Relaxed structures: ZrSn3TeS7

In ZrSn3TeS7, every Zr atom was replaced by Ti or Hf. Each began in the structure of ZrSn3TeS7, and the atoms and the lattice relaxed within its symmetry.

ZrSn3TeS7 (Pm), relaxed in r2SCAN+D3(BJ) (VASP):
{"group": "Pm", "cell": {"a": 8.92, "b": 3.669, "c": 8.981, "beta": 93.18}, "sites": [["S", "1a", 0.1983, 0, 0.5311], ["S", "1a", 0.2953, 0, 0.9731], ["S", "1a", 0.7026, 0, 0.0431], ["S", "1a", 0.8011, 0, 0.4651], ["S", "1b", 0.0494, 0.5, 0.2123], ["S", "1b", 0.4532, 0.5, 0.287], ["S", "1b", 0.9655, 0.5, 0.7858], ["Sn", "1a", 0.2493, 0, 0.2513], ["Sn", "1a", 0.7699, 0, 0.7643], ["Sn", "1b", 0.4977, 0.5, 0.0078], ["Te", "1b", 0.5224, 0.5, 0.6893], ["Zr", "1b", 0.9953, 0.5, 0.4898]]}

TiSn3TeS7 (Pm), relaxed in rev-vdW-DF2 (VASP):
{"group": "Pm", "cell": {"a": 8.769, "b": 3.606, "c": 8.939, "beta": 93.93}, "sites": [["S", "1a", 0.1879, 0, 0.537], ["S", "1a", 0.286, 0, 0.9747], ["S", "1a", 0.7104, 0, 0.0432], ["S", "1a", 0.8086, 0, 0.4593], ["S", "1b", 0.0388, 0.5, 0.2242], ["S", "1b", 0.4629, 0.5, 0.2927], ["S", "1b", 0.9803, 0.5, 0.7732], ["Sn", "1a", 0.2495, 0, 0.2603], ["Sn", "1a", 0.7771, 0, 0.76], ["Sn", "1b", 0.4967, 0.5, 0.0071], ["Te", "1b", 0.5105, 0.5, 0.6814], ["Ti", "1b", 0.9913, 0.5, 0.487]]}

HfSn3TeS7 (Pm), relaxed in rev-vdW-DF2 (VASP):
{"group": "Pm", "cell": {"a": 8.892, "b": 3.667, "c": 8.951, "beta": 93.93}, "sites": [["Hf", "1b", 0.9936, 0.5, 0.4902], ["S", "1a", 0.1956, 0, 0.5353], ["S", "1a", 0.2913, 0, 0.9697], ["S", "1a", 0.7068, 0, 0.0477], ["S", "1a", 0.801, 0, 0.4601], ["S", "1b", 0.0429, 0.5, 0.2131], ["S", "1b", 0.4557, 0.5, 0.2904], ["S", "1b", 0.9741, 0.5, 0.7842], ["Sn", "1a", 0.2474, 0, 0.2518], ["Sn", "1a", 0.7732, 0, 0.7657], ["Sn", "1b", 0.4978, 0.5, 0.0071], ["Te", "1b", 0.5205, 0.5, 0.6846]]}

TiSn3TeS7 (Pm), held on the lattice of ZrSn3TeS7, relaxed in r2SCAN+D3(BJ) (VASP):
{"group": "Pm", "cell": {"a": 8.918, "b": 3.669, "c": 8.981, "beta": 93.19}, "sites": [["S", "1a", 0.1873, 0, 0.5342], ["S", "1a", 0.2922, 0, 0.9779], ["S", "1a", 0.7018, 0, 0.0363], ["S", "1a", 0.818, 0, 0.4639], ["S", "1b", 0.0472, 0.5, 0.2278], ["S", "1b", 0.4542, 0.5, 0.2884], ["S", "1b", 0.9663, 0.5, 0.7741], ["Sn", "1a", 0.2492, 0, 0.259], ["Sn", "1a", 0.7707, 0, 0.7552], ["Sn", "1b", 0.4958, 0.5, 0.0065], ["Te", "1b", 0.52, 0.5, 0.6856], ["Ti", "1b", 0.9974, 0.5, 0.4911]]}

TiSn3TeS7 (Pm), held on the lattice of ZrSn3TeS7, relaxed in rev-vdW-DF2 (VASP):
{"group": "Pm", "cell": {"a": 8.871, "b": 3.679, "c": 8.974, "beta": 94.26}, "sites": [["S", "1a", 0.1867, 0, 0.537], ["S", "1a", 0.2883, 0, 0.9766], ["S", "1a", 0.7067, 0, 0.0407], ["S", "1a", 0.814, 0, 0.4592], ["S", "1b", 0.0432, 0.5, 0.2265], ["S", "1b", 0.4607, 0.5, 0.2924], ["S", "1b", 0.9746, 0.5, 0.7723], ["Sn", "1a", 0.2506, 0, 0.2615], ["Sn", "1a", 0.7745, 0, 0.7577], ["Sn", "1b", 0.4959, 0.5, 0.007], ["Te", "1b", 0.5123, 0.5, 0.6818], ["Ti", "1b", 0.9926, 0.5, 0.4875]]}
